Relaxed structures: HfZrSn2Se8

In HfZrSn2Se8, every Zr atom was replaced by Ti or Ge. Each began in the structure of HfZrSn2Se8, and the atoms and the lattice relaxed within its symmetry.

HfZrSn2Se8 (P-1), relaxed in rVV10:
{"group": "P-1", "cell": {"a": 6.526, "b": 7.684, "c": 7.858, "alpha": 60.73, "beta": 74.85, "gamma": 72.89}, "sites": [["Hf", "1c", 0, 0.5, 0], ["Se", "2i", 0.2568, 0.1257, 0.1236], ["Se", "2i", 0.2569, 0.6224, 0.1234], ["Se", "2i", 0.259, 0.6145, 0.6414], ["Se", "2i", 0.2602, 0.1159, 0.6384], ["Sn", "1b", 0, 0, 0.5], ["Sn", "1g", 0, 0.5, 0.5], ["Zr", "1a", 0, 0, 0]]}

HfTiSn2Se8 (P-1), relaxed in rVV10:
{"group": "P-1", "cell": {"a": 6.484, "b": 7.528, "c": 7.78, "alpha": 61.07, "beta": 88.82, "gamma": 73.22}, "sites": [["Hf", "1c", 0, 0.5, 0], ["Se", "2i", 0.2531, 0.7554, 0.8791], ["Se", "2i", 0.2531, 0.2396, 0.8792], ["Se", "2i", 0.2547, 0.764, 0.3446], ["Se", "2i", 0.2647, 0.2573, 0.3547], ["Sn", "1b", 0, 0, 0.5], ["Sn", "1g", 0, 0.5, 0.5], ["Ti", "1a", 0, 0, 0]]}

HfGeSn2Se8 (P-1), relaxed in rVV10:
{"group": "P-1", "cell": {"a": 6.435, "b": 7.727, "c": 7.743, "alpha": 60.36, "beta": 72.88, "gamma": 89.96}, "sites": [["Ge", "1a", 0, 0, 0], ["Hf", "1g", 0, 0.5, 0.5], ["Se", "2i", 0.2572, 0.3676, 0.7466], ["Se", "2i", 0.2588, 0.8708, 0.2438], ["Se", "2i", 0.2617, 0.8806, 0.7508], ["Se", "2i", 0.2671, 0.3785, 0.2511], ["Sn", "1b", 0, 0, 0.5], ["Sn", "1c", 0, 0.5, 0]]}

HfGeSn2Se8 (P-1), held on the lattice of HfZrSn2Se8, relaxed in r2SCAN+D3(BJ):
{"group": "P-1", "cell": {"a": 6.621, "b": 7.567, "c": 7.664, "alpha": 60.42, "beta": 89.19, "gamma": 73.42}, "sites": [["Ge", "1a", 0, 0, 0], ["Hf", "1c", 0, 0.5, 0], ["Se", "2i", 0.2415, 0.7617, 0.3552], ["Se", "2i", 0.2426, 0.7583, 0.8768], ["Se", "2i", 0.2431, 0.2442, 0.8767], ["Se", "2i", 0.2503, 0.2547, 0.3667], ["Sn", "1b", 0, 0, 0.5], ["Sn", "1g", 0, 0.5, 0.5]]}

HfGeSn2Se8 (P-1), held on the lattice of HfZrSn2Se8, relaxed in rVV10:
{"group": "P-1", "cell": {"a": 6.526, "b": 7.684, "c": 7.858, "alpha": 60.73, "beta": 88.49, "gamma": 72.89}, "sites": [["Ge", "1a", 0, 0, 0], ["Hf", "1c", 0, 0.5, 0], ["Se", "2i", 0.2521, 0.7519, 0.8755], ["Se", "2i", 0.2534, 0.248, 0.8746], ["Se", "2i", 0.2565, 0.7547, 0.3598], ["Se", "2i", 0.2605, 0.2568, 0.3577], ["Sn", "1b", 0, 0, 0.5], ["Sn", "1g", 0, 0.5, 0.5]]}
